Relaxed structures: Ge4Si

In Ge4Si, every Si atom was replaced by C or Sn. Each began in the structure of Ge4Si, and the atoms and the lattice relaxed within its symmetry.

Ge4Si (R3m), relaxed in r2SCAN (our DFT code):
{"group": "R3m", "cell": {"a": 3.975, "c": 48.67}, "sites": [["Ge", "3a", 0, 0, 0], ["Ge", "3a", 0, 0, 0.0505], ["Ge", "3a", 0, 0, 0.2004], ["Ge", "3a", 0, 0, 0.2509], ["Ge", "3a", 0, 0, 0.4491], ["Ge", "3a", 0, 0, 0.6495], ["Ge", "3a", 0, 0, 0.7996], ["Ge", "3a", 0, 0, 0.85], ["Si", "3a", 0, 0, 0.3998], ["Si", "3a", 0, 0, 0.6002]]}

Ge4Si (R3m), relaxed in PBEsol (our DFT code):
{"group": "R3m", "cell": {"a": 3.974, "c": 48.64}, "sites": [["Ge", "3a", 0, 0, 0], ["Ge", "3a", 0, 0, 0.0505], ["Ge", "3a", 0, 0, 0.2004], ["Ge", "3a", 0, 0, 0.251], ["Ge", "3a", 0, 0, 0.4491], ["Ge", "3a", 0, 0, 0.6495], ["Ge", "3a", 0, 0, 0.7996], ["Ge", "3a", 0, 0, 0.85], ["Si", "3a", 0, 0, 0.3998], ["Si", "3a", 0, 0, 0.6002]]}

Ge4Si (R3m), relaxed in r2SCAN+SOC (our DFT code):
{"group": "R3m", "cell": {"a": 3.975, "c": 48.668}, "sites": [["Ge", "3a", 0, 0, 0], ["Ge", "3a", 0, 0, 0.0505], ["Ge", "3a", 0, 0, 0.2004], ["Ge", "3a", 0, 0, 0.2509], ["Ge", "3a", 0, 0, 0.4491], ["Ge", "3a", 0, 0, 0.6495], ["Ge", "3a", 0, 0, 0.7996], ["Ge", "3a", 0, 0, 0.85], ["Si", "3a", 0, 0, 0.3998], ["Si", "3a", 0, 0, 0.6002]]}

Ge4Si (R3m), relaxed in HSE06 (our DFT code):
{"group": "R3m", "cell": {"a": 3.982, "c": 48.75}, "sites": [["Ge", "3a", 0, 0, 0.15], ["Ge", "3a", 0, 0, 0.2004], ["Ge", "3a", 0, 0, 0.3505], ["Ge", "3a", 0, 0, 0.5509], ["Ge", "3a", 0, 0, 0.7491], ["Ge", "3a", 0, 0, 0.7996], ["Ge", "3a", 0, 0, 0.9495], ["Ge", "3a", 0, 0, 0], ["Si", "3a", 0, 0, 0.3998], ["Si", "3a", 0, 0, 0.6002]]}

Ge4Si (R3m), relaxed in optB88-vdW (SIESTA):
{"group": "R3m", "cell": {"a": 4.058, "c": 49.641}, "sites": [["Ge", "3a", 0, 0, 0], ["Ge", "3a", 0, 0, 0.15], ["Ge", "3a", 0, 0, 0.2005], ["Ge", "3a", 0, 0, 0.3505], ["Ge", "3a", 0, 0, 0.551], ["Ge", "3a", 0, 0, 0.749], ["Ge", "3a", 0, 0, 0.7996], ["Ge", "3a", 0, 0, 0.9495], ["Si", "3a", 0, 0, 0.3998], ["Si", "3a", 0, 0, 0.6003]]}

Ge4C (R3m), relaxed in PBEsol (our DFT code):
{"group": "R3m", "cell": {"a": 3.703, "c": 46.257}, "sites": [["C", "3a", 0, 0, 0.3975], ["C", "3a", 0, 0, 0.601], ["Ge", "3a", 0, 0, 0.1507], ["Ge", "3a", 0, 0, 0.203], ["Ge", "3a", 0, 0, 0.3545], ["Ge", "3a", 0, 0, 0.5581], ["Ge", "3a", 0, 0, 0.743], ["Ge", "3a", 0, 0, 0.7961], ["Ge", "3a", 0, 0, 0.9467], ["Ge", "3a", 0, 0, 0.9995]]}

Ge4C (R3m), relaxed in r2SCAN+SOC (our DFT code):
{"group": "R3m", "cell": {"a": 3.72, "c": 46.061}, "sites": [["C", "3a", 0, 0, 0.3974], ["C", "3a", 0, 0, 0.6006], ["Ge", "3a", 0, 0, 0.1506], ["Ge", "3a", 0, 0, 0.2031], ["Ge", "3a", 0, 0, 0.3541], ["Ge", "3a", 0, 0, 0.5574], ["Ge", "3a", 0, 0, 0.7434], ["Ge", "3a", 0, 0, 0.7966], ["Ge", "3a", 0, 0, 0.9469], ["Ge", "3a", 0, 0, 0.9999]]}

Ge4C (R3m), relaxed in HSE06 (our DFT code):
{"group": "R3m", "cell": {"a": 3.714, "c": 46.105}, "sites": [["C", "3a", 0, 0, 0.3993], ["C", "3a", 0, 0, 0.6027], ["Ge", "3a", 0, 0, 0.0001], ["Ge", "3a", 0, 0, 0.0531], ["Ge", "3a", 0, 0, 0.2035], ["Ge", "3a", 0, 0, 0.2567], ["Ge", "3a", 0, 0, 0.4425], ["Ge", "3a", 0, 0, 0.646], ["Ge", "3a", 0, 0, 0.7968], ["Ge", "3a", 0, 0, 0.8494]]}

Ge4C (R3m), relaxed in optB88-vdW (SIESTA):
{"group": "R3m", "cell": {"a": 3.805, "c": 47.038}, "sites": [["C", "3a", 0, 0, 0.3973], ["C", "3a", 0, 0, 0.6007], ["Ge", "3a", 0, 0, 0.1506], ["Ge", "3a", 0, 0, 0.2033], ["Ge", "3a", 0, 0, 0.3542], ["Ge", "3a", 0, 0, 0.5577], ["Ge", "3a", 0, 0, 0.7432], ["Ge", "3a", 0, 0, 0.7965], ["Ge", "3a", 0, 0, 0.9467], ["Ge", "3a", 0, 0, 0.9998]]}

Ge4Sn (R3m), relaxed in r2SCAN (our DFT code):
{"group": "R3m", "cell": {"a": 4.149, "c": 50.826}, "sites": [["Ge", "3a", 0, 0, 0.0001], ["Ge", "3a", 0, 0, 0.0484], ["Ge", "3a", 0, 0, 0.1985], ["Ge", "3a", 0, 0, 0.2468], ["Ge", "3a", 0, 0, 0.453], ["Ge", "3a", 0, 0, 0.6515], ["Ge", "3a", 0, 0, 0.8015], ["Ge", "3a", 0, 0, 0.8501], ["Sn", "3a", 0, 0, 0.4008], ["Sn", "3a", 0, 0, 0.5993]]}

Ge4Sn (R3m), relaxed in PBEsol (our DFT code):
{"group": "R3m", "cell": {"a": 4.145, "c": 50.773}, "sites": [["Ge", "3a", 0, 0, 0.0001], ["Ge", "3a", 0, 0, 0.1499], ["Ge", "3a", 0, 0, 0.1985], ["Ge", "3a", 0, 0, 0.3484], ["Ge", "3a", 0, 0, 0.547], ["Ge", "3a", 0, 0, 0.7532], ["Ge", "3a", 0, 0, 0.8016], ["Ge", "3a", 0, 0, 0.9517], ["Sn", "3a", 0, 0, 0.4005], ["Sn", "3a", 0, 0, 0.5991]]}

Ge4Sn (R3m), relaxed in r2SCAN+SOC (our DFT code):
{"group": "R3m", "cell": {"a": 4.149, "c": 50.815}, "sites": [["Ge", "3a", 0, 0, 0.1499], ["Ge", "3a", 0, 0, 0.1985], ["Ge", "3a", 0, 0, 0.3485], ["Ge", "3a", 0, 0, 0.547], ["Ge", "3a", 0, 0, 0.7532], ["Ge", "3a", 0, 0, 0.8015], ["Ge", "3a", 0, 0, 0.9516], ["Ge", "3a", 0, 0, 0.9999], ["Sn", "3a", 0, 0, 0.4007], ["Sn", "3a", 0, 0, 0.5992]]}

Ge4Sn (R3m), relaxed in HSE06 (our DFT code):
{"group": "R3m", "cell": {"a": 4.15, "c": 50.9}, "sites": [["Ge", "3a", 0, 0, 0.1499], ["Ge", "3a", 0, 0, 0.1985], ["Ge", "3a", 0, 0, 0.3486], ["Ge", "3a", 0, 0, 0.5472], ["Ge", "3a", 0, 0, 0.753], ["Ge", "3a", 0, 0, 0.8014], ["Ge", "3a", 0, 0, 0.9516], ["Ge", "3a", 0, 0, 0.9999], ["Sn", "3a", 0, 0, 0.4007], ["Sn", "3a", 0, 0, 0.5992]]}

Ge4Sn (R3m), relaxed in optB88-vdW (SIESTA):
{"group": "R3m", "cell": {"a": 4.242, "c": 51.98}, "sites": [["Ge", "3a", 0, 0, 0.0484], ["Ge", "3a", 0, 0, 0.1986], ["Ge", "3a", 0, 0, 0.2469], ["Ge", "3a", 0, 0, 0.4529], ["Ge", "3a", 0, 0, 0.6515], ["Ge", "3a", 0, 0, 0.8014], ["Ge", "3a", 0, 0, 0.8501], ["Ge", "3a", 0, 0, 0], ["Sn", "3a", 0, 0, 0.4008], ["Sn", "3a", 0, 0, 0.5994]]}
